Rb3NbSe3Te (R3m)

The starting structure is a calculated one from the Open Quantum Materials Database.

How was it computed?
We optimised the atoms and lattice with plane-wave r2SCAN in our DFT code, keeping the symmetry. For comparison we relaxed it with the hybrid HSE06 (VASP) and PBEsol (our DFT code).

Computing times, on virtual CPUs of a shared AMD EPYC server
Method | k-points | One run
r2SCAN (our DFT code) | 4×4×4 | 67 s on 1 CPU
PBEsol (our DFT code) | 4×4×4 | 32 s on 1 CPU
r2SCAN+D3(BJ) (our DFT code) | 4×4×4 | 40 s on 1 CPU
DD-r2SCANH (VASP) | 3×3×3 | not given
HSE06 (VASP) | 2×2×2 | not given
One run is the wall time to compute the 8-atom cell from scratch, at fixed geometry with those k-points, plus any analysis of its bands, orbitals and charges, which differs between methods. One run of DD-r2SCANH (VASP) leaves out the run for its permittivity. Semilocal runs correct the energies, forces and stresses of HSE06 (VASP) for a coarse k-mesh, and a single run's time leaves them out.

Spin-orbit coupling is left out of the properties listed below, though the crystal holds Te. The HSE06 k-mesh is coarse, which can put its gap about 0.05 eV off.

Where are the atoms?
The crystal is trigonal (R3m). Its primitive cell in POSCAR format:
Rb3NbSe3Te
1.0
5.6503 3.2622 2.7433
-5.6503 3.2622 2.7433
0 -6.5244 2.7433
Se Rb Nb Te
3 3 1 1
Direct
0.6088 0.9528 0.6088
0.6088 0.6088 0.9528
0.9528 0.6088 0.6088
0.1514 0.709 0.1514
0.1514 0.1514 0.709
0.709 0.1514 0.1514
0.6214 0.6214 0.6214
0.2944 0.2944 0.2944

What does the calculation predict?
Band gap (eV): r2SCAN gives 2.05, HSE06 gives 2.62, PBEsol gives 1.72
Formation energy (eV/atom): r2SCAN gives −1.246, HSE06 gives −1.162, PBEsol gives −0.990
Volume per atom (Å³): r2SCAN gives 37.92, HSE06 gives 38.52, PBEsol gives 36.04
Mean static permittivity: r2SCAN gives 8.2, PBEsol gives 8.9

In r2SCAN the gap is direct; the valence edge is mainly Se p; the conduction edge is mainly Nb d. The hybrid DD-r2SCANH in the program VASP disagrees on the band gap, giving 3.41 eV.

What is known of its stability?
At 0 K, r2SCAN finds no imaginary vibration at the zone centre, though the machine-learned potential MACE-MPA-0 finds it unstable, with imaginary vibration in a supercell of 64 atoms (down to 27i cm⁻¹).